Relaxed structures: Na6AsBi

In Na6AsBi, every As atom was replaced by P or Sb. Each began in the structure of Na6AsBi, and the atoms and the lattice relaxed within its symmetry.

Na6PBi (P-6m2), relaxed in PBE (VASP):
{"group": "P-6m2", "cell": {"a": 5.236, "c": 9.295}, "sites": [["Bi", "1d", "1/3", "2/3", 0.5], ["Na", "1e", "2/3", "1/3", 0], ["Na", "1f", "2/3", "1/3", 0.5], ["Na", "2g", 0, 0, 0.3161], ["Na", "2h", "1/3", "2/3", 0.1586], ["P", "1a", 0, 0, 0]]}

Na6SbBi (P-6m2), held on the lattice of Na6AsBi, relaxed in PBE (VASP):
{"group": "P-6m2", "cell": {"a": 5.292, "c": 9.404}, "sites": [["Bi", "1d", "1/3", "2/3", 0.5], ["Na", "1e", "2/3", "1/3", 0], ["Na", "1f", "2/3", "1/3", 0.5], ["Na", "2g", 0, 0, 0.3309], ["Na", "2h", "1/3", "2/3", 0.1645], ["Sb", "1a", 0, 0, 0]]}
